Relaxed structures: SiPI

In SiPI, every I atom was replaced by Cl or Br. Each began in the structure of SiPI, and the atoms and the lattice relaxed within its symmetry.

SiPBr (Ima2), held on the lattice of SiPI, relaxed in PBE+D3(BJ) (VASP):
{"group": "Ima2", "cell": {"a": 5.896, "b": 5.017, "c": 11.709}, "sites": [["Br", "4b", 0.25, 0.7239, 0.3751], ["P", "4b", 0.25, 0.2346, 0.6425], ["Si", "4a", 0, 0, 0.7323]]}
